Relaxed structures: Ge3C

One point defect at a time was put into Ge3C: C vacancy; H interstitial. The perfect cell has 36 atoms. Its lattice was held, and the atoms relaxed.

A neutral C vacancy in Ge3C (P3m1), 36-atom cell, relaxed in PBEsol (GPAW):
{"group": "R3m", "cell": {"a": 10.766, "c": 18.399}, "sites": [["C", "3a", 0, 0, 0.4722], ["C", "3a", 0, 0, 0.8041], ["C", "18c", 0.0029, 0.3294, 0.4689], ["Ge", "3a", 0, 0, 0.1601], ["Ge", "3a", 0, 0, 0.5806], ["Ge", "3a", 0, 0, 0.9135], ["Ge", "9b", 0.0825, 0.1649, 0.3017], ["Ge", "9b", 0.0916, 0.5458, 0.7682], ["Ge", "9b", 0.103, 0.5515, 0.6353], ["Ge", "9b", 0.1075, 0.5537, 0.3056], ["Ge", "9b", 0.1096, 0.5548, 0.4392], ["Ge", "9b", 0.111, 0.2219, 0.4358], ["Ge", "18c", 0.0063, 0.3489, 0.9109]]}

A neutral H interstitial in Ge3C (P3m1), 36-atom cell, relaxed in PBEsol (GPAW):
37
Lattice="0 -6.2159 -6.1329 -5.3831 -3.108 6.1329 -5.3831 3.108 -6.1329" pbc="T T T"
Ge -3.588 -4.17 -8.525
Ge -7.178 -4.12 -8.514
Ge -5.384 -1.039 -8.495
C -3.634 -4.216 -6.526
C -7.178 -4.132 -6.506
C -5.358 -1.071 -6.496
Ge -8.998 -5.162 -5.963
Ge -5.357 -5.162 -5.963
Ge -1.794 -5.218 -5.97
Ge -5.366 1.089 -6.003
Ge -3.615 -2.283 -5.94
Ge -7.178 -2.081 -5.878
Ge -5.402 1.083 -3.551
Ge -9.011 -5.202 -3.522
Ge -5.344 -5.202 -3.522
Ge -1.794 -5.162 -3.501
Ge -3.581 -2.089 -3.496
Ge -7.178 -2.161 -3.358
Ge -1.794 -0.929 -2.498
Ge -5.384 -7.277 -2.392
Ge -7.178 -4.313 -2.376
Ge -3.588 -4.147 -2.362
Ge -8.988 -0.978 -2.441
Ge -5.367 -0.978 -2.441
C -1.794 -1.028 -0.47
C -5.337 -7.324 -0.393
C -7.178 -4.78 -0.447
C -3.614 -4.179 -0.363
C -9.045 -0.852 -0.448
C -5.31 -0.852 -0.448
H -7.178 -3.756 -0.011
Ge -7.178 -1.768 -0.006
Ge -3.605 -2.019 0.129
Ge -5.357 -5.391 0.193
Ge -7.178 -1.936 2.497
Ge -5.391 -5.197 2.637
Ge -3.57 -2.025 2.582
